Relaxed structures: MgH2

The crystal structure of MgH2 was changed from rutile to Imma, Pa-3 or C2/m. The composition was held, and the atoms and the lattice relaxed within each structure's symmetry.

MgH2 (Imma), started as Imma, relaxed in PBEsol:
{"group": "Imma", "cell": {"a": 3.827, "b": 6.196, "c": 8.458}, "sites": [["H", "4b", 0, 0, 0.5], ["H", "4e", 0, 0.25, 0.1604], ["Mg", "4e", 0, 0.25, 0.3903]]}

MgH2 (Pa-3), relaxed in PBEsol:
{"group": "Pa-3", "cell": {"a": 4.782}, "sites": [["H", "8c", 0.1515, 0.6515, 0.8485], ["Mg", "4a", 0, 0, 0]]}
